Relaxed structures: IrNi3Si8

Biaxial strain was applied to IrNi3Si8 in the (0001) plane. Positive strain is tensile. Indices refer to the conventional cell of the ordered crystal (R-3m). On the cubic axes of the simpler crystal in which Ir and Ni aren't told apart, (0001) is of the type {111}. The atoms and the rest of the lattice relaxed, so that the only stress is the imposed one.

IrNi3Si8 (R-3m), relaxed in r2SCAN (VASP):
{"group": "R-3m", "cell": {"a": 3.867, "c": 37.791}, "sites": [["Ir", "3a", 0, 0, 0], ["Ni", "3b", 0, 0, 0.5], ["Ni", "6c", 0, 0, 0.2473], ["Si", "6c", 0, 0, 0.0649], ["Si", "6c", 0, 0, 0.1862], ["Si", "6c", 0, 0, 0.3093], ["Si", "6c", 0, 0, 0.4383]]}

IrNi3Si8 (R-3m), -2.4% biaxial strain in the (0001) plane, relaxed in PBE (Quantum ESPRESSO):
{"group": "R-3m", "cell": {"a": 3.815, "c": 39.031}, "sites": [["Ir", "3a", 0, 0, 0], ["Ni", "3b", 0, 0, 0.5], ["Ni", "6c", 0, 0, 0.2475], ["Si", "6c", 0, 0, 0.0641], ["Si", "6c", 0, 0, 0.1872], ["Si", "6c", 0, 0, 0.3079], ["Si", "6c", 0, 0, 0.4394]]}

IrNi3Si8 (R-3m), -1.2% biaxial strain in the (0001) plane, relaxed in PBE (Quantum ESPRESSO):
{"group": "R-3m", "cell": {"a": 3.862, "c": 38.518}, "sites": [["Ir", "3a", 0, 0, 0], ["Ni", "3b", 0, 0, 0.5], ["Ni", "6c", 0, 0, 0.2475], ["Si", "6c", 0, 0, 0.0645], ["Si", "6c", 0, 0, 0.1867], ["Si", "6c", 0, 0, 0.3088], ["Si", "6c", 0, 0, 0.4387]]}

IrNi3Si8 (R-3m), +1.2% biaxial strain in the (0001) plane, relaxed in PBE (Quantum ESPRESSO):
{"group": "R-3m", "cell": {"a": 3.956, "c": 37.821}, "sites": [["Ir", "3a", 0, 0, 0], ["Ni", "3b", 0, 0, 0.5], ["Ni", "6c", 0, 0, 0.2476], ["Si", "6c", 0, 0, 0.0651], ["Si", "6c", 0, 0, 0.1859], ["Si", "6c", 0, 0, 0.3102], ["Si", "6c", 0, 0, 0.4377]]}

IrNi3Si8 (R-3m), +2.4% biaxial strain in the (0001) plane, relaxed in PBE (Quantum ESPRESSO):
{"group": "R-3m", "cell": {"a": 4.003, "c": 37.556}, "sites": [["Ir", "3a", 0, 0, 0], ["Ni", "3b", 0, 0, 0.5], ["Ni", "6c", 0, 0, 0.2478], ["Si", "6c", 0, 0, 0.0654], ["Si", "6c", 0, 0, 0.1856], ["Si", "6c", 0, 0, 0.3108], ["Si", "6c", 0, 0, 0.4373]]}

IrNi3Si8 (R-3m), +2.4% biaxial strain in the (0001) plane, relaxed in r2SCAN (VASP):
{"group": "R-3m", "cell": {"a": 3.96, "c": 37.265}, "sites": [["Ir", "3a", 0, 0, 0], ["Ni", "3b", 0, 0, 0.5], ["Ni", "6c", 0, 0, 0.2476], ["Si", "6c", 0, 0, 0.0654], ["Si", "6c", 0, 0, 0.1856], ["Si", "6c", 0, 0, 0.3106], ["Si", "6c", 0, 0, 0.4375]]}

IrNi3Si8 (R-3m), +2.4% biaxial strain in the (0001) plane, other dimensions held, relaxed in PBE (Quantum ESPRESSO):
{"group": "R-3m", "cell": {"a": 4.003, "c": 38.125}, "sites": [["Ir", "3a", 0, 0, 0], ["Ni", "3b", 0, 0, 0.5], ["Ni", "6c", 0, 0, 0.2478], ["Si", "6c", 0, 0, 0.065], ["Si", "6c", 0, 0, 0.1859], ["Si", "6c", 0, 0, 0.3106], ["Si", "6c", 0, 0, 0.4376]]}
